La4PdSeSO (P-1)

This crystal was built from La4PdSeS2 (P2/m) by replacing 50% of the S by O in an ordered pattern.

Method
VASP relaxed the cell in PBEsol, with PBE PAW potentials (O, S, Se, Pd, La), a 520 eV cutoff, Gaussian smearing of 0.1 eV. A copy was also relaxed with the machine-learned potential MACE-MPA-0.

Computing times, on virtual CPUs of a shared AMD EPYC server
Method | k-points | One run
PBEsol (VASP) | 5×5×5 | 11 min on 16 CPUs
r2SCAN (VASP) | 5×5×5 | 21 min on 16 CPUs
mBEEF (VASP) | 5×5×5 | 16 min on 16 CPUs
MACE-MPA-0 | n/a | under 1 s on 1 CPU
One run is the wall time to compute the 16-atom cell from scratch, at fixed geometry with those k-points, plus any analysis of its bands, orbitals and charges, which differs between methods.

The formation energy's elemental references include the S8 molecule. The density of states is a broadened average over interpolated bands, and can be 20% or more from the value at the Fermi level itself.

Structure
The crystal is triclinic (P-1). Its primitive cell in POSCAR format:
La4PdSeSO
1.0
0.0076 -8.0284 0.0012
7.0925 -4.0208 0.0114
-2.3328 4.0155 6.6635
O S Se Pd La
2 2 2 2 8
Direct
0.5 0.5 0
0 0.5 0.5
0 0.5 0
0.5 0.5 0.5
0 0 0.5
0.5 0 0.5
0 0 0
0.5 0 0
0.2462 0.2868 0.7542
0.7306 0.2777 0.7668
0.7538 0.7132 0.2458
0.2694 0.7223 0.2332
0.7459 0.2759 0.2506
0.2317 0.275 0.2673
0.7683 0.725 0.7327
0.2541 0.7241 0.7494

Properties
Formation energy (eV/atom): PBEsol gives −1.833, MACE-MPA-0 gives −1.839
Volume per atom (Å³): PBEsol gives 23.72, MACE-MPA-0 gives 24.62
Bulk modulus (GPa): MACE-MPA-0 gives 69
Density of states within 0.4 eV of E_F (states/eV per atom): PBEsol gives 0.59

It has no band gap in PBEsol. OFR2 in the program VASP has no result, as it failed a test of convergence.

Stability
At 0 K, MACE-MPA-0 finds no imaginary vibration at the zone centre. Its PBEsol energy of mixing from La4PdSeS2 and La4PdSeO2 in the P2/m structure is +46 meV/atom.